Relaxed structures: YInSe3

In YInSe3, a fraction x of the Se atoms was replaced by S. Every composition used one cell of 10 atoms with 6 of these sites, and the atoms and the lattice relaxed.

YInSe3 (Cm), relaxed in HSE06+D3 (VASP):
{"group": "Cm", "cell": {"a": 7.177, "b": 4.143, "c": 9.737, "beta": 90.0}, "sites": [["In", "2a", 0.3331, 0, 0.4293], ["Se", "2a", 0.1668, 0.5, 0.8541], ["Se", "2a", 0.3335, 0, 0.1699], ["Se", "2a", 0.4998, 0.5, 0.5432], ["Y", "2a", 0.0002, 0, 0.997]]}

YInSe3 (Cm), relaxed in rev-vdW-DF2 (VASP):
{"group": "Cm", "cell": {"a": 7.202, "b": 4.16, "c": 9.615, "beta": 90.02}, "sites": [["In", "2a", 0.1667, 0.5, 0.5663], ["Se", "2a", 0, 0, 0.4458], ["Se", "2a", 0.1665, 0.5, 0.8335], ["Se", "2a", 0.3335, 0, 0.1541], ["Y", "2a", 0.5, 0.5, 0.0069]]}

YInSe2S (Cm), relaxed in rev-vdW-DF2 (VASP):
{"group": "Cm", "cell": {"a": 20.191, "b": 4.105, "c": 7.102, "beta": 110.54}, "sites": [["In", "2a", 0.2776, 0.5, 0.1153], ["In", "2a", 0.2883, 0, 0.618], ["S", "2a", 0.2287, 0, 0.2358], ["S", "2a", 0.4182, 0, 0.7495], ["Se", "2a", 0.0763, 0.5, 0.241], ["Se", "2a", 0.0795, 0, 0.7472], ["Se", "2a", 0.2228, 0.5, 0.7158], ["Se", "2a", 0.4131, 0.5, 0.2489], ["Y", "2a", 0.0023, 0.5, 0.5052], ["Y", "2a", 0.4998, 0.5, 0.9965]]}

YInSe2S (Cm), relaxed in r2SCAN+D3(BJ) (VASP):
{"group": "Cm", "cell": {"a": 20.247, "b": 4.094, "c": 7.083, "beta": 110.41}, "sites": [["In", "2a", 0.2785, 0.5, 0.1164], ["In", "2a", 0.2889, 0, 0.6184], ["S", "2a", 0.2318, 0, 0.2385], ["S", "2a", 0.4167, 0, 0.748], ["Se", "2a", 0.0746, 0.5, 0.2392], ["Se", "2a", 0.0775, 0, 0.7452], ["Se", "2a", 0.2262, 0.5, 0.7198], ["Se", "2a", 0.4119, 0.5, 0.2478], ["Y", "2a", 0.0014, 0.5, 0.5041], ["Y", "2a", 0.4991, 0.5, 0.996]]}

YInSeS2 (Cm), relaxed in HSE06+D3 (VASP):
{"group": "Cm", "cell": {"a": 6.999, "b": 4.039, "c": 9.392, "beta": 90.03}, "sites": [["In", "2a", 0.3333, 0, 0.569], ["S", "2a", 0.3332, 0, 0.826], ["S", "2a", 0.4999, 0.5, 0.4678], ["Se", "2a", 0.1668, 0.5, 0.1495], ["Y", "2a", 0.0001, 0, 0.9943]]}

YInSeS2 (Cm), relaxed in rev-vdW-DF2 (VASP):
{"group": "Cm", "cell": {"a": 7.014, "b": 4.051, "c": 9.272, "beta": 90.02}, "sites": [["In", "2a", 0.3331, 0, 0.4349], ["S", "2a", 0.3336, 0, 0.1708], ["S", "2a", 0.4998, 0.5, 0.5431], ["Se", "2a", 0.1667, 0.5, 0.8422], ["Y", "2a", 0.0002, 0, 0.0024]]}

YInSeS2 (Cm), relaxed in r2SCAN+D3(BJ) (VASP):
{"group": "Cm", "cell": {"a": 7.002, "b": 4.044, "c": 9.295, "beta": 90.02}, "sites": [["In", "2a", 0.3334, 0, 0.434], ["S", "2a", 0.0001, 0, 0.5369], ["S", "2a", 0.3334, 0, 0.1733], ["Se", "2a", 0.1665, 0.5, 0.8455], ["Y", "2a", 0.5, 0.5, 0.0036]]}

Y2In2SeS5 (Cm), relaxed in rev-vdW-DF2 (VASP):
{"group": "Cm", "cell": {"a": 19.667, "b": 4.031, "c": 6.978, "beta": 110.76}, "sites": [["In", "2a", 0.2807, 0.5, 0.1136], ["In", "2a", 0.2844, 0, 0.6182], ["S", "2a", 0.0722, 0.5, 0.2402], ["S", "2a", 0.2266, 0, 0.2294], ["S", "2a", 0.2278, 0.5, 0.7251], ["S", "2a", 0.4138, 0.5, 0.2473], ["S", "2a", 0.4169, 0, 0.7503], ["Se", "2a", 0.0814, 0, 0.7463], ["Y", "2a", 0.0002, 0.5, 0.4963], ["Y", "2a", 0.0026, 0, 0.0066]]}

YInS3 (Cm), relaxed in HSE06+D3 (VASP):
{"group": "Cm", "cell": {"a": 6.929, "b": 3.998, "c": 9.214, "beta": 90.03}, "sites": [["In", "2a", 0.3332, 0, 0.5683], ["S", "2a", 0.1669, 0.5, 0.1426], ["S", "2a", 0.3333, 0, 0.8292], ["S", "2a", 0.4998, 0.5, 0.4617], ["Y", "2a", 0.0002, 0, 0.0047]]}

YInS3 (Cm), relaxed in rev-vdW-DF2 (VASP):
{"group": "Cm", "cell": {"a": 6.946, "b": 4.011, "c": 9.073, "beta": 90.01}, "sites": [["In", "2a", 0.1668, 0.5, 0.5639], ["S", "2a", 0.0001, 0, 0.4503], ["S", "2a", 0.1665, 0.5, 0.8323], ["S", "2a", 0.3333, 0, 0.151], ["Y", "2a", 0.4999, 0.5, 0.0091]]}
